Relaxed structures from a DFT study of Si on Be's site in BeO (P63mc)

They can include metastable forms and reference structures, such as a clean host or a free molecule. Learned potentials proposed many of the starting structures, and made any amorphous part.

A periodic cell (Be51O52Si, charge +2), relaxed in r2SCAN:
104
Lattice="6.7271 6.991 0 -2.6908 9.3213 0 4.0363 2.3303 8.741" pbc="T T T"
Be 1.423 3.948 0.025
Be 5.363 6.117 0.026
Be 0.004 6.211 0.006
Be 2.69 6.222 0.006
Be -1.33 8.444 0.026
Be 1.337 8.541 0.005
Be 3.94 8.581 0.026
Be 0.091 10.907 0.025
Be 2.684 10.885 0.004
Be 5.305 10.938 0.026
Be 1.356 13.205 0.003
Be 4.029 13.195 0.004
O 1.344 3.886 1.649
O 5.377 6.214 1.649
O -1.345 8.544 1.648
O 1.344 8.544 1.65
O 4.034 8.544 1.648
O 6.726 8.545 1.623
O 0 10.873 1.649
O 5.382 10.878 1.648
O 4.033 3.882 1.652
O 0 6.215 1.65
O 2.69 6.215 1.651
O 2.693 10.874 1.65
O 4.034 13.208 1.65
Be 2.699 3.11 2.198
Be 4.02 5.427 2.192
Be 1.346 5.457 2.195
Be 5.302 7.724 2.233
Be 0.013 7.756 2.199
Be 2.673 7.763 2.197
Be -1.268 10.051 2.234
Be 1.363 10.089 2.195
Be 4.027 10.105 2.202
Be 6.725 10.19 2.234
Be 2.692 12.427 2.186
Be 5.379 12.448 2.196
Be 4.036 14.748 2.2
O 2.689 3.106 3.84
O 1.344 5.438 3.835
O 4.036 5.438 3.839
O -0.001 7.767 3.837
O 2.69 7.769 3.836
O 5.383 7.768 3.83
O 8.071 7.767 3.831
O 1.344 10.096 3.835
O 4.036 10.096 3.836
O 6.725 10.097 3.83
O 2.691 12.428 3.839
O 5.382 12.427 3.836
O 4.037 14.759 3.835
Be 4.038 3.884 4.33
Be 1.341 3.894 4.363
Be 2.682 6.221 4.358
Be 5.39 6.212 4.363
Be 1.343 8.542 4.372
Be 4.028 8.548 4.377
Be 6.726 8.545 4.378
Be 0.005 10.868 4.363
Be 2.69 10.866 4.357
Be 5.372 10.88 4.377
Be 4.044 13.206 4.357
Be 6.725 13.207 4.372
Be 5.384 15.525 4.377
O 4.035 3.884 6.029
O 2.69 6.217 6.019
O 5.383 6.216 6.019
O 1.344 8.547 6.024
O 4.037 8.544 6.022
O 6.727 8.546 6.018
O 9.415 8.544 6.019
O 2.69 10.874 6.019
O 5.38 10.875 6.022
O 8.069 10.875 6.019
O 4.038 13.205 6.019
O 6.728 13.205 6.024
O 5.379 15.535 6.023
Be 2.665 3.094 6.437
Be 4.035 5.466 6.436
Be 2.715 12.414 6.436
Be 2.688 7.778 6.545
Be 5.382 7.777 6.546
Be 8.064 7.761 6.547
Be 1.344 10.089 6.542
Be 4.042 10.092 6.546
Be 6.717 10.096 6.546
Be 5.391 12.426 6.545
Be 8.065 12.435 6.542
Be 4.044 14.761 6.543
Be 6.727 14.758 6.551
O 4.037 5.433 8.204
O 6.726 5.435 8.211
O 2.691 7.768 8.207
O 5.384 7.768 8.205
O 8.07 7.769 8.207
O 4.034 10.095 8.205
O 6.724 10.1 8.205
O 9.419 10.101 8.203
O 2.685 12.43 8.204
O 5.381 12.426 8.207
O 8.073 12.428 8.21
O 6.726 14.759 8.209
O 8.07 17.091 8.211
Si 4.034 3.884 8.722

A periodic cell (Be51O52Si), relaxed in r2SCAN:
104
Lattice="6.7271 6.991 0 -2.6908 9.3213 0 4.0363 2.3303 8.741" pbc="T T T"
Si 0.329 1.749 0.029
Be 5.417 6.227 0.013
Be 4.03 8.571 0.008
Be 4.025 13.197 0
Be 1.416 3.689 0.054
Be -0.15 11.031 0.052
O -1.342 8.542 1.643
O 1.341 8.542 1.646
O 4.032 8.543 1.649
O 5.377 10.874 1.643
O 1.353 3.906 1.716
O 4.044 3.893 1.655
O -0.003 6.207 1.65
O 2.692 6.219 1.654
O 5.384 6.218 1.658
O 6.678 8.521 1.726
O 0.02 10.874 1.71
O 2.688 10.875 1.656
O 4.036 13.204 1.654
Be 2.698 3.113 2.213
Be 1.345 5.448 2.191
Be 4.032 5.437 2.181
Be 5.336 7.746 2.22
Be 0.006 7.757 2.18
Be 2.68 7.772 2.174
Be -1.304 10.08 2.236
Be 1.35 10.092 2.185
Be 4.033 10.097 2.185
Be 6.729 10.147 2.242
Be 2.69 12.427 2.184
Be 5.382 12.432 2.186
Be 4.038 14.755 2.188
O 1.33 5.442 3.841
O 4.033 5.441 3.832
O -0.004 7.765 3.828
O 2.687 7.776 3.82
O 5.372 7.76 3.849
O 1.343 10.088 3.834
O 4.045 10.089 3.828
O 2.692 12.423 3.832
O 5.378 12.422 3.833
O 4.038 14.76 3.831
O 2.694 3.112 3.856
O 8.074 7.77 3.854
O 6.724 10.101 3.864
Be 2.667 6.227 4.34
Be 2.692 10.85 4.343
Be 1.349 3.893 4.385
Be 4.04 3.886 4.352
Be 5.383 6.212 4.371
Be 1.34 8.541 4.364
Be 4.032 8.538 4.377
Be 6.719 8.54 4.391
Be 0.011 10.879 4.38
Be 5.374 10.877 4.388
Be 4.04 13.205 4.362
Be 6.714 13.206 4.375
Be 5.388 15.535 4.372
O 4.047 3.89 6
O 2.642 6.237 5.962
O 5.377 6.206 6.009
O 1.336 8.541 6.01
O 4.038 8.523 6.021
O 6.726 8.543 6.034
O 9.43 8.565 6.035
O 2.698 10.822 5.965
O 5.378 10.871 6.033
O 8.081 10.877 6.041
O 4.029 13.206 6.004
O 6.703 13.206 6.023
O 5.399 15.555 6
Be 2.708 12.364 6.449
Be 2.715 3.127 6.546
Be 3.984 5.481 6.451
Be 2.677 7.772 6.545
Be 1.347 10.083 6.545
Be 4.061 14.775 6.535
Be 5.384 7.743 6.586
Be 8.082 7.781 6.56
Be 4.044 10.069 6.552
Be 6.727 10.097 6.57
Be 5.356 12.433 6.585
Be 8.045 12.44 6.552
Be 6.722 14.76 6.554
O 3.788 5.529 8.051
O 6.874 5.527 8.14
O 2.655 12.174 8.052
O 5.392 7.716 8.223
O 2.663 7.789 8.2
O 8.112 7.821 8.209
O 4.058 10.039 8.202
O 6.743 10.098 8.213
O 9.542 10.175 8.25
O 5.326 12.439 8.22
O 8 12.439 8.208
O 6.743 14.76 8.206
O 8.057 17.049 8.204
Be 4.06 8.493 8.735
Be 6.72 8.529 8.74
Be 2.704 10.749 8.725
Be 5.365 10.889 8.734
Be 6.657 13.206 8.739
Be 9.301 13.262 8.725
Be 5.439 15.58 8.733

A periodic cell (Be51O52Si, charge -2), relaxed in r2SCAN:
104
Lattice="6.7271 6.991 0 -2.6908 9.3213 0 4.0363 2.3303 8.741" pbc="T T T"
Be 4.156 8.636 0.036
Be 5.42 10.699 0.094
Be -0.641 11.03 0.079
Si -0.102 1.99 0.27
O 4 3.874 1.64
O 5.349 6.204 1.65
O -1.335 8.527 1.638
O 1.339 8.549 1.639
O 1.312 3.922 1.664
O -0.008 6.225 1.657
O 2.687 6.224 1.655
O 4.015 8.553 1.694
O -0.063 10.872 1.677
O 2.665 10.884 1.65
O 3.999 13.242 1.654
O 5.277 11.005 1.791
O 6.676 8.378 2.009
Be 1.306 10.113 2.121
Be 2.641 3.099 2.176
Be 1.323 5.449 2.175
Be 4.014 5.421 2.165
Be 0.007 7.77 2.163
Be 2.67 7.786 2.172
Be 4.009 10.126 2.215
Be 6.623 10.135 2.185
Be 2.671 12.431 2.164
Be 5.349 12.496 2.214
Be 4.03 14.778 2.161
Be 5.299 7.725 2.287
Be -1.342 10.047 2.26
O 2.681 3.109 3.835
O 1.331 5.439 3.818
O 4.029 5.43 3.815
O 0 7.771 3.827
O 2.668 7.781 3.819
O 1.333 10.098 3.807
O 2.688 12.427 3.816
O 4.047 14.775 3.802
O 8.103 7.743 3.908
O 5.318 7.752 3.905
O 4.026 10.09 3.857
O 6.715 10.12 3.868
O 5.377 12.462 3.857
Be 2.662 6.229 4.325
Be 5.396 6.212 4.347
Be 2.68 10.854 4.342
Be 1.336 3.89 4.373
Be 4.037 3.877 4.351
Be 4.005 8.539 4.406
Be 6.718 8.545 4.362
Be 1.336 8.552 4.366
Be 0.01 10.872 4.378
Be 5.373 10.89 4.386
Be 4.041 13.222 4.357
Be 6.722 13.214 4.376
Be 5.392 15.528 4.392
O 2.654 6.236 5.918
O 5.455 6.227 5.929
O 2.694 10.814 5.946
O 4.069 3.892 5.986
O 1.342 8.541 6.012
O 4.037 8.52 6.035
O 6.75 8.554 6.023
O 9.444 8.552 6.02
O 5.39 10.865 6.023
O 8.103 10.882 6.02
O 4.066 13.219 5.962
O 6.738 13.217 5.999
O 5.402 15.533 6.025
Be 4.058 5.516 6.384
Be 2.746 3.117 6.541
Be 2.761 12.37 6.498
Be 8.08 12.45 6.542
Be 4.05 14.741 6.538
Be 2.693 7.747 6.6
Be 5.405 7.761 6.562
Be 8.09 7.772 6.555
Be 1.367 10.088 6.551
Be 4.053 10.08 6.567
Be 6.757 10.108 6.578
Be 5.387 12.428 6.604
Be 6.736 14.752 6.562
O 4.051 5.869 7.849
O 2.995 12.127 7.971
O 6.726 5.46 8.161
O 2.663 7.819 8.226
O 5.454 7.813 8.209
O 8.105 7.764 8.206
O 4.115 10.009 8.201
O 6.815 10.103 8.215
O 9.509 10.067 8.184
O 5.525 12.367 8.164
O 8.069 12.474 8.163
O 6.725 14.766 8.204
O 8.087 17.072 8.198
Be 5.38 6.223 8.678
Be 4.048 8.508 8.727
Be 9.459 8.53 8.73
Be 6.765 8.574 8.732
Be 2.772 10.81 8.692
Be 5.424 10.898 8.702
Be 6.712 13.193 8.711
Be 5.367 15.504 8.718
Be 8.08 15.529 8.737

A periodic cell (Be51O52Si, charge -4), relaxed in r2SCAN:
104
Lattice="6.7271 6.991 0 -2.6908 9.3213 0 4.0363 2.3303 8.741" pbc="T T T"
Be 0.006 6.199 0
Be 1.353 3.904 0.112
Be 5.409 6.208 0.055
O 5.363 7.789 0.117
Be -1.366 8.522 0.089
Be 3.999 8.568 0.124
O -1.353 10.087 0.128
Be 0.009 10.87 0.112
Be 5.359 10.881 0.136
O -0.007 3.089 0.181
O 4.052 3.891 1.624
O 2.689 6.267 1.623
O 2.683 10.863 1.613
O 4.056 13.196 1.619
O 1.446 3.979 1.728
O 5.415 6.113 1.698
O 0.011 6.199 1.662
O -1.343 8.406 1.734
O 1.312 8.546 1.658
O 0.108 10.914 1.722
Be 5.385 7.778 1.827
O 3.926 8.617 1.752
O 5.276 10.947 1.764
Be -1.341 10.075 1.907
Be 6.728 10.115 1.909
Be 4.037 5.474 2.117
O 6.725 8.549 2.106
Be 2.728 12.406 2.086
Be 2.696 3.11 2.163
Be 1.366 5.472 2.223
Be -0.003 7.745 2.244
Be 2.662 7.797 2.223
Be 1.366 10.1 2.206
Be 5.375 12.449 2.239
Be 4.04 14.716 2.242
Be 4.004 10.126 2.256
O 2.641 3.08 3.728
O 4.003 5.505 3.69
O 2.753 12.386 3.674
O 1.341 5.471 3.842
O 8.123 7.72 3.836
O 2.665 7.792 3.846
Be 6.724 8.551 3.755
O 1.372 10.092 3.829
O 0.026 7.765 3.858
O 5.323 7.765 3.877
O 4.044 10.107 3.873
O 6.717 10.179 3.868
O 5.384 12.459 3.852
O 4.03 14.743 3.854
Be 4.038 3.891 3.962
Be 2.67 6.238 4.338
Be 5.391 6.262 4.324
Be -0.034 10.854 4.322
Be 2.704 10.871 4.346
Be 1.323 3.888 4.355
Be 4.059 8.539 4.384
Be 1.34 8.554 4.413
Be 5.412 10.885 4.393
Be 4.034 13.215 4.378
Be 5.378 15.565 4.448
Be 6.725 13.223 4.461
O 4.065 3.9 5.411
O 2.715 6.265 5.929
O 5.358 6.253 5.932
O 9.439 8.551 5.949
O 1.37 8.561 6.043
O 4.035 8.56 6.045
O 8.113 10.835 5.975
O 2.702 10.855 5.961
O 5.385 10.885 6.045
O 3.972 13.133 5.977
O 6.604 13.272 6.015
O 5.476 15.626 6.016
Be 4.046 5.302 6.232
O 6.729 8.567 6.159
Be 2.935 3.152 6.275
Be 2.456 12.472 6.304
Be 2.694 7.752 6.541
Be 5.426 7.765 6.506
Be 8.067 7.79 6.493
Be 4.035 10.117 6.54
Be 6.774 10.097 6.523
Be 5.359 12.471 6.529
Be 6.679 14.762 6.519
Be 1.343 10.172 6.556
Be 6.025 5.059 6.812
Be 8.783 12.042 6.816
Si 4.034 3.984 7.817
O 2.701 7.737 8.219
O 5.373 7.748 8.226
O 8.1 7.784 8.23
O 4.021 10.097 8.215
O 6.727 10.141 8.238
O 5.354 12.434 8.213
O 6.731 14.755 8.212
O 8.081 17.082 8.219
O 6.691 5.42 8.272
O 8.107 12.416 8.27
Be 6.735 8.567 8.692
Be 5.363 10.886 8.737
Be 6.732 13.19 8.679
Be 5.373 15.539 8.674
Be 8.079 15.531 8.718

A periodic cell (Be51O52Si, charge -3, atomic moments summing to 0.6 μB), relaxed in r2SCAN:
104
Lattice="6.7271 6.991 0 -2.6908 9.3213 0 4.0363 2.3303 8.741" pbc="T T T"
Be 1.321 3.821 0.004
Be 4.29 8.609 0.014
Be 5.424 10.693 0.062
Be -0.604 11.041 0.102
Si -0.034 1.995 0.334
O 5.363 6.228 1.641
O -1.34 8.558 1.636
O 1.336 8.561 1.643
O 2.686 10.891 1.649
O 4.031 3.879 1.652
O 1.395 3.993 1.748
O -0.001 6.241 1.663
O 2.707 6.254 1.659
O 4.025 8.568 1.698
O -0.03 10.889 1.705
O 4.012 13.253 1.651
O 5.302 11.002 1.773
O 6.714 8.473 2.135
Be 1.328 10.118 2.124
Be 2.676 3.125 2.208
Be 4.028 5.441 2.162
Be 1.355 5.497 2.194
Be 0.002 7.788 2.158
Be 2.687 7.808 2.158
Be 4.031 10.128 2.208
Be 6.699 10.18 2.196
Be 2.688 12.437 2.167
Be 5.362 12.497 2.204
Be 4.03 14.798 2.152
Be 5.331 7.761 2.264
Be -1.329 10.076 2.273
O 4.031 5.433 3.819
O 1.336 5.478 3.832
O 0.001 7.78 3.826
O 2.675 7.791 3.821
O 1.355 10.097 3.8
O 2.694 12.433 3.82
O 4.043 14.783 3.8
O 2.691 3.109 3.854
O 8.119 7.734 3.917
O 5.312 7.751 3.911
O 4.037 10.099 3.856
O 6.718 10.163 3.897
O 5.379 12.472 3.852
Be 2.67 6.243 4.336
Be 6.723 8.561 4.335
Be 2.69 10.859 4.345
Be 1.332 3.917 4.373
Be 4.036 3.879 4.373
Be 5.391 6.221 4.357
Be 4.014 8.545 4.409
Be 1.343 8.554 4.364
Be 0.021 10.856 4.369
Be 5.377 10.903 4.398
Be 4.044 13.231 4.358
Be 6.723 13.228 4.381
Be 5.393 15.531 4.395
O 2.658 6.24 5.925
O 5.444 6.22 5.94
O 2.684 10.818 5.946
O 4.048 3.881 6.001
O 1.343 8.536 6.01
O 4.035 8.527 6.039
O 6.743 8.552 6.021
O 5.367 10.875 6.026
O 8.064 10.908 5.98
O 4.059 13.226 5.955
O 6.729 13.222 6
O 5.395 15.519 6.021
O 6.751 17.819 5.965
Be 4.045 5.494 6.418
Be 2.668 3.069 6.516
Be 1.353 10.091 6.542
Be 2.745 12.38 6.511
Be 8.076 12.443 6.537
Be 4.043 14.74 6.547
Be 2.694 7.75 6.6
Be 5.402 7.756 6.582
Be 8.079 7.764 6.56
Be 4.04 10.09 6.579
Be 6.744 10.111 6.596
Be 5.375 12.429 6.616
Be 6.732 14.751 6.563
O 4.048 5.869 7.869
O 9.132 9.836 7.986
O 3.052 12.153 7.963
O 6.731 5.437 8.164
O 8.046 7.673 8.208
O 2.658 7.831 8.22
O 5.431 7.801 8.223
O 4.078 10.012 8.207
O 6.71 10.089 8.211
O 5.538 12.376 8.169
O 8.083 12.467 8.153
O 6.732 14.757 8.203
O 8.071 17.081 8.187
Be 4.048 8.51 8.726
Be 9.388 8.513 8.686
Be 6.743 8.57 8.72
Be 2.745 10.85 8.679
Be 5.41 10.897 8.694
Be 6.736 13.178 8.705
Be 5.358 15.479 8.723
Be 8.077 15.54 8.729

A periodic cell (Be51O52Si, charge -1, atomic moments summing to 0.5 μB), relaxed in r2SCAN:
104
Lattice="6.7271 6.991 0 -2.6908 9.3213 0 4.0363 2.3303 8.741" pbc="T T T"
Be 1.324 3.796 0.018
Be -1.339 8.526 0
Be 4.089 8.595 0.02
Be 5.403 10.781 0.031
Be -0.07 10.911 0.023
Be 4.047 13.197 0.003
Si -0.009 1.938 0.256
O 4.027 3.868 1.644
O 5.34 6.159 1.645
O -1.305 8.485 1.647
O 1.352 8.552 1.648
O 2.68 10.874 1.649
O 1.408 3.985 1.711
O 0.007 6.226 1.652
O 2.698 6.245 1.651
O 4.041 8.55 1.672
O -0.007 10.856 1.679
O 5.307 10.992 1.728
O 4.018 13.225 1.651
O 6.73 8.179 1.871
Be 6.715 10.158 2.033
Be 2.673 3.106 2.189
Be 4.012 5.414 2.168
Be 1.351 5.478 2.191
Be 0.022 7.752 2.178
Be 2.695 7.79 2.176
Be 1.348 10.103 2.184
Be 4.042 10.119 2.201
Be 2.69 12.428 2.171
Be 5.368 12.483 2.206
Be 4.035 14.76 2.172
Be 5.322 7.683 2.253
Be -1.291 9.998 2.265
O 2.687 3.097 3.837
O 4.024 5.433 3.82
O 1.326 5.453 3.832
O 0.011 7.77 3.838
O 2.68 7.789 3.82
O 1.355 10.102 3.841
O 6.723 10.095 3.799
O 2.694 12.428 3.822
O 4.048 14.764 3.818
O 8.11 7.742 3.896
O 5.338 7.759 3.873
O 4.03 10.1 3.853
O 5.38 12.455 3.858
Be 1.329 3.882 4.339
Be 4.029 3.872 4.335
Be 2.658 6.237 4.323
Be 5.398 6.22 4.338
Be 6.724 8.55 4.341
Be 4.022 8.547 4.389
Be 1.346 8.552 4.377
Be 0.011 10.873 4.388
Be 2.696 10.877 4.372
Be 5.393 10.876 4.351
Be 4.033 13.212 4.368
Be 6.722 13.215 4.381
Be 5.394 15.526 4.391
O 2.642 6.249 5.921
O 5.435 6.236 5.93
O 4.037 3.884 5.96
O 4.029 8.544 6.032
O 1.343 8.556 6.025
O 6.734 8.559 6.015
O 9.432 8.556 6.03
O 2.69 10.878 6.018
O 5.386 10.882 6.018
O 8.078 10.884 6.005
O 4.024 13.211 6.015
O 6.712 13.215 6.024
O 5.392 15.535 6.027
Be 4.035 5.497 6.333
Be 2.705 3.125 6.537
Be 8.074 7.779 6.549
Be 2.674 12.436 6.539
Be 8.07 12.444 6.534
Be 4.036 14.769 6.544
Be 2.687 7.759 6.573
Be 5.391 7.764 6.559
Be 1.349 10.101 6.565
Be 4.043 10.098 6.555
Be 6.739 10.109 6.556
Be 5.368 12.435 6.563
Be 6.729 14.764 6.564
O 4.035 5.661 7.828
O 6.755 5.452 8.178
O 2.678 7.779 8.214
O 5.403 7.787 8.206
O 8.077 7.777 8.199
O 4.047 10.099 8.197
O 6.749 10.12 8.208
O 9.462 10.092 8.191
O 2.656 12.4 8.182
O 5.353 12.441 8.21
O 8.037 12.452 8.176
O 6.728 14.767 8.208
O 8.075 17.086 8.212
Be 4.041 8.528 8.731
Be 9.423 8.535 8.74
Be 6.725 8.559 8.735
Be 5.387 10.888 8.734
Be 6.708 13.212 8.732
Be 5.38 15.541 8.731

A periodic cell (Be51O52Si, charge +1, atomic moments summing to 0.6 μB), relaxed in r2SCAN:
104
Lattice="6.7271 6.991 0 -2.6908 9.3213 0 4.0363 2.3303 8.741" pbc="T T T"
Be 1.386 3.86 0.027
Be 0.011 6.191 0.001
Be 2.691 6.215 0.005
Be 5.399 6.187 0.022
Be 1.342 8.545 0.001
Be 4.007 8.578 0.021
Be -0.007 10.922 0.026
Be 2.657 10.88 0.002
Be 5.289 10.939 -0.001
Be 4.021 13.199 0.001
Si 0.219 1.68 0.054
O 4.028 3.882 1.648
O -1.348 8.545 1.644
O 1.34 8.54 1.648
O 5.378 10.873 1.644
O 1.336 3.897 1.676
O -0.007 6.211 1.65
O 2.686 6.215 1.653
O 5.374 6.209 1.655
O 4.026 8.543 1.653
O 6.667 8.512 1.728
O 0.006 10.863 1.676
O 2.686 10.872 1.652
O 4.03 13.205 1.651
Be 2.687 3.106 2.196
Be 4.021 5.428 2.184
Be 1.34 5.452 2.194
Be 5.307 7.728 2.238
Be 0.004 7.758 2.188
Be 2.673 7.766 2.186
Be -1.295 10.064 2.245
Be 1.353 10.087 2.193
Be 4.027 10.099 2.194
Be 6.72 10.161 2.247
Be 2.685 12.425 2.182
Be 5.375 12.437 2.189
Be 4.032 14.75 2.194
O 2.686 3.107 3.843
O 1.335 5.437 3.838
O 4.029 5.437 3.832
O -0.007 7.765 3.833
O 2.684 7.772 3.829
O 1.339 10.092 3.836
O 4.04 10.092 3.832
O 2.688 12.424 3.831
O 5.377 12.423 3.833
O 4.035 14.759 3.833
O 5.369 7.761 3.852
O 8.071 7.766 3.852
O 6.723 10.1 3.854
Be 4.036 3.883 4.34
Be 2.672 6.224 4.348
Be 2.69 10.857 4.348
Be 1.346 3.891 4.379
Be 5.381 6.209 4.366
Be 1.337 8.541 4.368
Be 4.025 8.542 4.38
Be 6.719 8.541 4.391
Be 0.006 10.876 4.377
Be 5.372 10.878 4.384
Be 4.039 13.204 4.354
Be 6.718 13.205 4.372
Be 5.382 15.529 4.378
O 4.046 3.891 6.006
O 2.663 6.229 5.988
O 5.379 6.213 6.01
O 1.335 8.545 6.017
O 4.035 8.535 6.024
O 6.726 8.546 6.032
O 9.424 8.561 6.035
O 2.694 10.845 5.988
O 5.382 10.874 6.03
O 8.084 10.876 6.037
O 4.036 13.204 6.005
O 6.714 13.205 6.022
O 5.384 15.544 6.017
Be 4.008 5.476 6.439
Be 2.712 12.387 6.437
Be 2.706 3.119 6.512
Be 2.678 7.777 6.544
Be 1.345 10.087 6.545
Be 4.044 10.081 6.547
Be 8.055 12.439 6.547
Be 4.044 14.764 6.536
Be 5.383 7.763 6.562
Be 8.075 7.774 6.558
Be 6.728 10.098 6.561
Be 5.376 12.429 6.561
Be 6.721 14.759 6.554
O 3.914 5.521 8.104
O 2.703 12.28 8.102
O 6.765 5.463 8.177
O 5.39 7.743 8.216
O 2.673 7.784 8.202
O 8.093 7.798 8.211
O 4.053 10.065 8.203
O 6.748 10.102 8.212
O 5.354 12.434 8.216
O 8.041 12.438 8.209
O 6.723 14.76 8.208
O 8.067 17.072 8.208
O 9.538 10.171 8.252
Be 2.709 10.763 8.74
Be 5.399 15.552 8.736

A periodic cell (Be51O52Si, charge -1, atomic moments summing to 0.5 μB), relaxed in r2SCAN:
104
Lattice="6.7271 6.991 0 -2.6908 9.3213 0 4.0363 2.3303 8.741" pbc="T T T"
Be 1.331 3.794 0.034
Be -0.015 6.191 0.009
Be 2.667 6.188 0.002
Be 5.418 6.239 0.028
Be 1.297 8.527 0.001
Be 3.992 8.534 0.006
Be -1.442 8.593 0.035
Be -0.119 10.884 0.034
Be 2.649 10.855 0.01
Be 5.342 10.854 0.011
Si 0.302 1.354 0.262
O 3.999 13.205 1.649
O 1.31 3.86 1.691
O 4.011 3.876 1.655
O -0.006 6.173 1.663
O 2.663 6.188 1.66
O 5.339 6.212 1.683
O -1.316 8.421 1.729
O 1.32 8.51 1.661
O 3.939 8.522 1.655
O 0.092 10.861 1.725
O 2.687 10.86 1.661
O 5.328 10.921 1.652
O 6.396 8.701 1.899
Be -1.339 10.062 2.049
Be 2.671 3.072 2.2
Be 1.328 5.408 2.195
Be 4.008 5.418 2.189
Be 0.001 7.715 2.211
Be 2.638 7.742 2.189
Be 1.357 10.061 2.199
Be 4.021 10.082 2.18
Be 2.665 12.413 2.175
Be 5.349 12.442 2.179
Be 4.016 14.76 2.196
Be 5.241 7.753 2.278
Be 6.643 10.174 2.28
O 2.658 3.091 3.848
O 4.002 5.415 3.84
O 8.039 7.759 3.813
O 1.324 10.053 3.839
O 4.027 10.068 3.826
O 2.668 12.404 3.824
O 5.361 12.42 3.825
O 4.003 14.758 3.837
O 1.324 5.425 3.851
O -0.015 7.736 3.864
O 2.661 7.744 3.851
O 5.312 7.727 3.91
O 6.698 10.133 3.913
Be 4 3.863 4.344
Be -0.035 10.846 4.349
Be 2.667 10.82 4.328
Be 4.033 13.211 4.328
Be 1.323 3.879 4.4
Be 2.663 6.195 4.38
Be 5.346 6.186 4.393
Be 1.319 8.513 4.385
Be 3.999 8.524 4.407
Be 6.696 8.53 4.354
Be 5.344 10.874 4.4
Be 6.702 13.185 4.389
Be 5.359 15.538 4.353
O 2.665 10.796 5.928
O 4.061 13.218 5.929
O 4.012 3.866 5.97
O 2.669 6.19 6.027
O 5.353 6.181 6.035
O 1.321 8.51 6.026
O 4.006 8.517 6.046
O 6.703 8.526 6.03
O 9.395 8.533 6.013
O 5.339 10.864 6.04
O 8.052 10.863 6.04
O 6.707 13.183 6.035
O 5.366 15.533 6.016
Be 2.718 12.378 6.332
Be 2.68 3.097 6.544
Be 1.325 10.073 6.537
Be 4.026 14.739 6.543
Be 4.01 5.397 6.553
Be 2.666 7.743 6.573
Be 5.359 7.738 6.574
Be 8.057 7.76 6.565
Be 3.995 10.079 6.583
Be 6.693 10.08 6.562
Be 5.346 12.419 6.58
Be 8.047 12.411 6.574
Be 6.7 14.741 6.56
O 2.863 12.299 7.828
O 3.977 5.387 8.2
O 6.737 5.438 8.184
O 2.667 7.738 8.214
O 5.362 7.719 8.221
O 8.069 7.769 8.218
O 4.009 10.053 8.221
O 6.696 10.075 8.207
O 9.391 10.127 8.191
O 5.371 12.413 8.222
O 8.038 12.414 8.22
O 6.705 14.74 8.212
O 8.043 17.043 8.178
Be 5.367 15.531 8.739
Be 8.05 15.519 8.736

A periodic cell (Be51O52Si, charge -2), relaxed in r2SCAN:
104
Lattice="6.7271 6.991 0 -2.6908 9.3213 0 4.0363 2.3303 8.741" pbc="T T T"
Be 4.32 8.7 0.128
Be 5.394 10.618 0.111
Si -0.218 1.702 0.232
O 4.02 3.887 1.645
O 5.36 6.251 1.648
O -1.353 8.549 1.631
O 1.321 8.547 1.647
O 0 10.878 1.642
O 1.312 3.877 1.657
O -0.005 6.217 1.663
O 2.678 6.213 1.656
O 2.692 10.886 1.661
O 4.016 13.237 1.651
O 3.959 8.549 1.752
O 5.347 10.945 1.757
Be -1.424 10.144 2.079
Be 2.664 3.094 2.171
Be 1.333 5.44 2.179
Be 4.021 5.443 2.172
Be -0.019 7.781 2.171
Be 2.643 7.771 2.192
Be 1.331 10.097 2.165
Be 4.028 10.109 2.241
Be 2.684 12.437 2.172
Be 5.362 12.472 2.199
Be 4.026 14.799 2.161
Be 5.279 7.782 2.34
Be 6.67 10.18 2.347
O 6.634 8.596 2.421
O 2.676 3.099 3.826
O 4.019 5.415 3.824
O 1.348 5.459 3.828
O -0.006 7.759 3.831
O 1.355 10.086 3.809
O 2.69 12.428 3.816
O 5.367 12.47 3.846
O 4.026 14.783 3.807
O 8.148 7.713 3.899
O 2.646 7.769 3.851
O 4.042 10.098 3.874
O 5.236 7.7 3.966
O 6.719 10.253 3.974
Be 6.723 8.549 4.165
Be 4.029 3.867 4.344
Be 2.686 10.855 4.348
Be 4.039 13.238 4.342
Be 1.351 3.925 4.407
Be 2.677 6.225 4.36
Be 5.366 6.192 4.385
Be 1.324 8.54 4.375
Be 3.982 8.538 4.437
Be 0.004 10.842 4.354
Be 5.362 10.924 4.439
Be 6.721 13.215 4.371
Be 5.389 15.538 4.376
O 2.679 10.818 5.95
O 4.071 13.235 5.948
O 4.056 3.87 5.979
O 2.691 6.215 5.986
O 5.418 6.204 5.992
O 1.339 8.527 6.024
O 6.734 8.553 6.013
O 8.094 10.896 6.02
O 6.73 13.208 6.009
O 5.388 15.521 6.029
O 6.743 17.836 5.979
O 4.021 8.536 6.064
O 5.359 10.893 6.067
Be 2.696 3.072 6.471
Be 4.064 5.452 6.461
Be 5.409 7.776 6.54
Be 8.062 7.771 6.522
Be 1.35 10.085 6.541
Be 2.761 12.379 6.473
Be 4.046 14.747 6.543
Be 2.691 7.744 6.609
Be 4.027 10.093 6.594
Be 6.743 10.094 6.585
Be 5.378 12.437 6.583
Be 8.073 12.436 6.556
Be 6.728 14.753 6.563
O 3.054 12.203 7.94
O 4.125 5.594 8.022
O 9.351 9.942 8.036
O 6.745 5.418 8.192
O 8.071 7.735 8.197
O 2.687 7.76 8.229
O 5.42 7.764 8.208
O 4.071 10.018 8.226
O 6.722 10.087 8.207
O 5.45 12.44 8.22
O 8.028 12.478 8.165
O 6.729 14.768 8.211
O 8.086 17.07 8.189
Be 5.424 6.224 8.712
Be 4.037 8.501 8.737
Be 9.422 8.501 8.708
Be 6.743 8.577 8.722
Be 2.729 10.883 8.693
Be 5.416 10.857 8.719
Be 4.019 13.156 8.702
Be 6.737 13.214 8.739
Be 5.38 15.523 8.727
Be 8.1 15.521 8.734
